Tetragonal MgK2ZnH2F4 from first principles

MgK2ZnH2F4 was derived from MgTl2ZnF6 (Fm-3m) by replacing Tl by In, then replacing In by K, then replacing 33.3% of the F by H in an ordered pattern.

Structure relaxed by HSE06 in our DFT code. Also run on that structure: RPA@r2SCAN (VASP). Relaxed separately: r2SCAN (our DFT code).

Computing times, on virtual CPUs of a shared Intel Xeon server
Method | k-points | One run
HSE06 (our DFT code) | 5×5×5 | 70 s on 2 CPUs
r2SCAN (our DFT code) | 5×5×5 | 40 s on 1 CPU
r2SCAN+D4 (our DFT code) | 5×5×5 | 20 s on 1 CPU
B3LYP (our DFT code) | 3×3×3 | 59 s on 1 CPU
RPA@r2SCAN (VASP) | n/a | not given
HSE06+BSE (VASP) | 4×4×4 | not given
One run is the wall time to compute the 10-atom cell from scratch, at fixed geometry with those k-points, plus any analysis of its bands, orbitals and charges, which differs between methods. Semilocal runs correct the energies, forces and stresses of B3LYP (our DFT code) for a coarse k-mesh, and a single run's time leaves them out. The time of a method with +BSE in its name includes its semilocal bands and screening, but not the run whose gap it borrows. The RPA's time for a cell covers about twenty starts of its program, on the primitive cell and several k-meshes, which count as one run.

The RPA's numerical error is about 5 meV per atom in a crystal with a clear gap and 15 in one without, or at times three times that, so it doesn't resolve smaller differences.

The crystal is tetragonal (I4/mmm). Its primitive cell in extended XYZ format, in Å:
10
Lattice="0 4.267 4.267 3.6915 0 4.267 3.6915 4.267 0" pbc="T T T"
H 2.085 4.267 4.267
H 5.298 4.267 4.267
F 3.692 1.949 4.267
F 3.692 6.585 4.267
F 3.692 4.267 1.949
F 3.692 4.267 6.585
Mg 0 0 0
Zn 3.692 4.267 4.267
K 1.846 2.134 2.134
K 5.537 6.401 6.401

K has 8 F at 2.83 Å; Mg has 4 F at 1.95 and 2 H at 2.09 Å.

Property | HSE06 | r2SCAN | RPA@r2SCAN
Band gap (eV) | 6.45 | 5.36 | n/a
Formation energy (eV/atom) | −2.131 | −2.246 | −2.230
Volume per atom (Å³) | 13.44 | 13.01 | n/a
Harmonic-mean electron mass (m_e) | n/a | 0.692 | n/a
Harmonic-mean hole mass (m_e) | n/a | 3.07 | n/a

In HSE06 the gap is direct. Excitons were added by the Bethe-Salpeter equation (HSE06+BSE, in VASP), on PBEsol bands moved rigidly to the gap of HSE06. In tests, such excitons' binding energies lay up to 35% above those of published calculations. The ions are held still. In a polar crystal their screening weakens the real binding, at times severalfold if it is well under 1 eV. The equation's k-mesh and limited bands can put its refractive index 5% off, or 10% near the absorption edge. HSE06's gap is often 1 to 3 eV too narrow in a wide-gap crystal, and about 1 eV in a thin film, which puts the excitons too low by as much, and an index up to 15% too high. In HSE06+BSE, the lowest direct exciton's binding energy is 1.37 eV and the mean refractive index at 589 nm is 1.68. The binding energy counts from the smallest direct gap, and that exciton is dark or weak.

At 0 K, HSE06 finds no imaginary vibration at the zone centre.